Monoclinic Sc2Mn2Fe2O9 from first principles

The starting structure is that of Bi2Fe4O9 (Pbam), with the Fe on one of its sites replaced by Mn, and Bi replaced by Sc.

VASP relaxed the atoms and the lattice in PBE+U, with PBE PAW potentials (O, Sc_sv, Mn_pv, Fe_pv), a 520 eV cutoff, Gaussian smearing of 0.05 eV, U = 3.9 eV on Mn d, U = 5.3 eV on Fe d and 4×3×4 k-points along the computed cell's own vectors. r2SCAN was run once at that geometry, with no U, from the same starting spins. The spins are collinear and spin–orbit coupling is left out, so no moment has an orbital part. An atom's moment is the part within a sphere round it, so the atoms' moments needn't add up to the cell's. In a test, such moments on V to Ni lay typically 0.2 to 0.4 μB from measured ordered moments. In a test, a search of spin orders like the one below ended with antiparallel spins for three in four known antiferromagnets, and with parallel ones for seven in eight ferromagnets.

Computing times, on virtual CPUs of a shared Intel Xeon server
Method | k-points | Work | Runs | Total CPU time
PBE+U (VASP) | 4×3×4 | 1 cell of 30 atoms, relaxed | 10 | 14 h
r2SCAN (VASP) | 4×3×4 | 1 cell of 30 atoms, fixed geometry | 1 | 2.4 h
A total includes any relaxation, mostly from another method's geometry, and further runs for band edges, spin states, other properties or references, whose cells and meshes can differ.

A machine-learned potential finds that the relaxed structure, once disturbed, distorts and gains about 20 meV per atom or more. The atoms moved far, or the cell changed much in shape, as it relaxed. So its bonds may not be those of the starting structure. The relaxed crystal lies within 0.1 Å of the higher symmetry Pbam. In a test of crystals so near a higher symmetry, about one in twenty had stopped over 1 meV per atom short of its minimum. The PBE+U formation energy is against the pure elements, each relaxed by the same method but with no U on Mn or Fe. It includes the fitted corrections of Wang et al. (2021) that the Materials Project uses: −0.687 eV for each O, −1.668 eV for each Mn and −2.256 eV for each Fe. In a test on known compounds, such values lay typically 0.05 eV per atom from measured enthalpies, and over 0.18 in one case of ten. It doesn't show whether the crystal is stable against other compounds.

Property | Method and value
Net spin moment of the 30-atom cell | PBE+U gives 0.00 μB, r2SCAN gives 0.00 μB
Formation energy | PBE+U gives −2.363 eV/atom
Volume | PBE+U gives 12.06 Å³ per atom

In PBE+U the state given has antiparallel spins that cancel, and a gap at the computed k-points. Its spins started with sizes of 5 μB on Mn and 5 μB on Fe. The crystal was first relaxed from a start with parallel spins, and two other patterns of signs were then tried at that geometry. The lower lay 54 meV per atom of Fe or Mn below the first state, so it was relaxed in its turn and is the one given. The first had parallel spins, with a net moment of 36.00 μB for this cell. An order that wasn't tried may lie lower. The relaxation kept the symmetry of the atoms and their starting spins. Any distortions of under 0.02 Å were then averaged out. The crystal started in the space group Pbam and ended in P21/c. That change may belong to this one state at 0 K, and need not be seen in a sample.

The crystal is monoclinic (P21/c). Its 30-atom cell in fractional coordinates:
a, b, c = 6.588, 8.512, 6.454 Å; α, β, γ = 90°, 89.83°, 90°
O 0.5 0.5 0.5
O 0 0 0.5
O 0.9363 0.2626 0.2076
O 0.062 0.7383 0.2055
O 0.438 0.2383 0.7945
O 0.5637 0.7626 0.7924
O 0.0637 0.7374 0.7924
O 0.938 0.2617 0.7945
O 0.562 0.7617 0.2055
O 0.4363 0.2374 0.2076
O 0.628 0.1091 0.5
O 0.372 0.8909 0.5
O 0.128 0.3909 0.5
O 0.872 0.6091 0.5
O 0.704 0.0205 0.9994
O 0.296 0.9795 0.0006
O 0.204 0.4795 0.9994
O 0.796 0.5205 0.0006
Sc 0.6925 0.2807 0.0017
Sc 0.3075 0.7193 0.9983
Sc 0.1925 0.2193 0.0017
Sc 0.8075 0.7807 0.9983
Mn 0.9459 0.2093 0.5014
Mn 0.0541 0.7907 0.4986
Mn 0.4459 0.2907 0.5014
Mn 0.5541 0.7093 0.4986
Fe 0.9994 0.501 0.2465
Fe 0.5006 0.001 0.7535
Fe 0.0006 0.499 0.7535
Fe 0.4994 0.999 0.2465

Spin moments in μB, in the same order of atoms:
PBE+U: 0.00 0.00 0.06 0.11 0.11 0.06 −0.06 −0.11 −0.11 −0.06 0.07 −0.07 −0.07 0.07 0.00 0.00 0.00 0.00 0.00 0.00 0.00 0.00 3.69 −3.69 −3.69 3.69 4.24 4.24 −4.24 −4.24
r2SCAN: 0.00 0.00 0.09 0.11 0.11 0.09 −0.09 −0.11 −0.11 −0.09 0.07 −0.07 −0.07 0.07 0.00 0.00 0.00 0.00 0.00 0.00 0.00 0.00 3.47 −3.47 −3.47 3.47 4.04 4.04 −4.04 −4.04